Trigonal Sc2SbAs from first principles

Sc2SbAs was derived from Sc2PAs (R-3m) by replacing P by Sb.

How was it computed?
The geometry is from r2SCAN (VASP, 520 eV cutoff) under symmetry constraints. Values from PBEsol (VASP), the machine-learned potential MACE-MPA-0 and OFR2 (VASP) follow a separate relaxation.

Computing times, on virtual CPUs of a shared Intel Xeon server
Method | k-points | One run
r2SCAN (VASP) | 12×12×12 | not given
PBEsol (VASP) | 12×12×12 | not given
SCAN (GPAW) | 12×12×12 | 9.7 min on 8 CPUs
OFR2 (VASP) | 12×12×12 | not given
HSE06 (VASP) | 10×10×10 | not given
MACE-MPA-0 | n/a | under 1 s on 1 CPU
One run is the wall time to compute the 4-atom cell from scratch, at fixed geometry with those k-points, plus any analysis of its bands, orbitals and charges, which differs between methods. HSE06 (VASP) takes its exact exchange from every second k-point along each axis.

The Fermi velocity is from interpolated bands, which at times puts it 10 to 20% too low. OFR2 is an orbital-free form of r2SCAN, made for metals, which takes the density's Laplacian in place of the kinetic energy density. The density of states is a broadened average over interpolated bands, and can be 20% or more from the value at the Fermi level itself.

Where are the atoms?
Trigonal, R-3m (No. 166, hexagonal axes), with a = 3.998 Å, c = 19.902 Å
Sb 3b (0, 0, 1/2)
Sc 6c (0, 0, 0.2569)
As 3a (0, 0, 0)

What does the calculation predict?
Property | r2SCAN | PBEsol | MACE-MPA-0 | OFR2
Formation energy (eV/atom) | −1.351 | −1.181 | −1.139 | −1.268
Volume per atom (Å³) | 22.95 | 22.08 | 23.00 | 22.34
Bulk modulus (GPa) | 80 | 82 | 73 | n/a
Density of states at E_F (states/eV per atom) | 0.15 | 0.20 | n/a | 0.17
Shear modulus (GPa) | 48 | 44 | 44 | n/a
Debye temperature from elasticity (K) | 356 | 339 | 339 | n/a
Highest phonon at Γ (cm⁻¹) | n/a | 255 | 241 | n/a
Mean Fermi velocity (10⁵ m/s) | 6.6 | 6.6 | n/a | 6.5

It has no band gap in r2SCAN, and the states at the Fermi level are mainly Sc d. It has none in HSE06 either.

What is known of its stability?
At 0 K, PBEsol finds no imaginary vibration at the zone centre.